Relaxed structures: K2PdBr4

In K2PdBr4, one Br atom in 16 was replaced by Cl or Se. All runs used one cell of 28 atoms, in which the atoms and the lattice relaxed.

K2PdBr4 (P4/mmm), relaxed in PBE:
{"group": "P4/mmm", "cell": {"a": 7.54, "c": 4.431}, "sites": [["Br", "4j", 0.2318, 0.2318, 0], ["K", "2e", 0, 0.5, 0.5], ["Pd", "1a", 0, 0, 0]]}

Cl substituting for Br in K2PdBr4 (P4/mmm), 1 in 16, relaxed in PBE:
{"group": "Imm2", "cell": {"a": 10.572, "b": 17.673, "c": 10.693}, "sites": [["Br", "2a", 0, 0, 0.2283], ["Br", "2b", 0, 0.5, 0.231], ["Br", "2b", 0, 0.5, 0.769], ["Br", "4c", 0.2337, 0, 0.9988], ["Br", "4c", 0.234, 0.5, 0], ["Br", "4d", 0, 0.2496, 0.7687], ["Br", "4d", 0, 0.2517, 0.2309], ["Br", "8e", 0.2337, 0.2503, 0.9999], ["Cl", "2a", 0, 0, 0.7788], ["K", "8e", 0.2446, 0.123, 0.75], ["K", "8e", 0.2498, 0.1257, 0.2494], ["Pd", "2a", 0, 0, 0.9982], ["Pd", "2b", 0, 0.5, 0.0002], ["Pd", "4d", 0, 0.2505, 0]]}

Cl substituting for Br in K2PdBr4 (P4/mmm), 1 in 16, relaxed in r2SCAN:
{"group": "Imm2", "cell": {"a": 10.44, "b": 17.131, "c": 10.568}, "sites": [["Br", "2a", 0, 0, 0.2301], ["Br", "2b", 0, 0.5, 0.2326], ["Br", "2b", 0, 0.5, 0.7673], ["Br", "4c", 0.2354, 0, 0.999], ["Br", "4c", 0.2359, 0.5, 0.9998], ["Br", "4d", 0, 0.2498, 0.7672], ["Br", "4d", 0, 0.252, 0.2325], ["Br", "8e", 0.2355, 0.2503, 0.9999], ["Cl", "2a", 0, 0, 0.7773], ["K", "8e", 0.2445, 0.123, 0.7499], ["K", "8e", 0.2496, 0.1256, 0.2494], ["Pd", "2a", 0, 0, 0.9984], ["Pd", "2b", 0, 0.5, 0.0001], ["Pd", "4d", 0, 0.2507, 0]]}

Se substituting for Br in K2PdBr4 (P4/mmm), 1 in 16, spin-polarized, relaxed in PBE:
{"group": "Imm2", "cell": {"a": 10.788, "b": 17.561, "c": 10.653}, "sites": [["Br", "2a", 0, 0, 0.2387], ["Br", "2b", 0, 0.5, 0.2308], ["Br", "2b", 0, 0.5, 0.7665], ["Br", "4c", 0.2291, 0.5, 0.9987], ["Br", "4c", 0.2304, 0, 0.0001], ["Br", "4d", 0, 0.2435, 0.7674], ["Br", "4d", 0, 0.2496, 0.2312], ["Br", "8e", 0.2292, 0.2488, 0.9993], ["K", "8e", 0.2445, 0.3763, 0.2494], ["K", "8e", 0.2493, 0.1247, 0.2503], ["Pd", "2a", 0, 0, 0.9993], ["Pd", "2b", 0, 0.5, 0.9985], ["Pd", "4d", 0, 0.2475, 0.9991], ["Se", "2a", 0, 0, 0.7772]]}

Se substituting for Br in K2PdBr4 (P4/mmm), 1 in 16, spin-polarized, relaxed in r2SCAN:
{"group": "Imm2", "cell": {"a": 10.664, "b": 17.018, "c": 10.525}, "sites": [["Br", "2a", 0, 0, 0.2401], ["Br", "2b", 0, 0.5, 0.2328], ["Br", "2b", 0, 0.5, 0.765], ["Br", "4c", 0.2305, 0.5, 0.999], ["Br", "4c", 0.232, 0, 0.0001], ["Br", "4d", 0, 0.2433, 0.7655], ["Br", "4d", 0, 0.2492, 0.2329], ["Br", "8e", 0.2308, 0.2489, 0.9993], ["K", "8e", 0.2438, 0.3759, 0.2495], ["K", "8e", 0.2497, 0.1247, 0.2502], ["Pd", "2a", 0, 0, 0.9987], ["Pd", "2b", 0, 0.5, 0.9988], ["Pd", "4d", 0, 0.2473, 0.9991], ["Se", "2a", 0, 0, 0.7753]]}
